Relaxed structures: NaAgO

In NaAgO, every O atom was replaced by S or Se. Each began in the structure of NaAgO, and the atoms and the lattice relaxed within its symmetry.

NaAgO (I4/mmm), relaxed in LAK (VASP):
{"group": "I4/mmm", "cell": {"a": 9.631, "c": 4.584}, "sites": [["Ag", "8h", 0.1583, 0.1583, 0.5], ["Na", "8i", 0, 0.3485, 0], ["O", "8j", 0, 0.3102, 0.5]]}

NaAgS (I4/mmm), relaxed in PBE (VASP):
{"group": "I4/mmm", "cell": {"a": 11.133, "c": 5.508}, "sites": [["Ag", "8h", 0.1482, 0.1482, 0.5], ["Na", "8i", 0, 0.3336, 0], ["S", "8j", 0, 0.2996, 0.5]]}

NaAgS (I4/mmm), relaxed in LAK (VASP):
{"group": "I4/mmm", "cell": {"a": 11.169, "c": 5.422}, "sites": [["Ag", "8h", 0.1528, 0.1528, 0.5], ["Na", "8i", 0, 0.3406, 0], ["S", "8j", 0, 0.3027, 0.5]]}

NaAgSe (I4/mmm), relaxed in PBE (VASP):
{"group": "I4/mmm", "cell": {"a": 11.654, "c": 5.744}, "sites": [["Ag", "8h", 0.1465, 0.1465, 0.5], ["Na", "8i", 0, 0.3311, 0], ["Se", "8j", 0, 0.3007, 0.5]]}
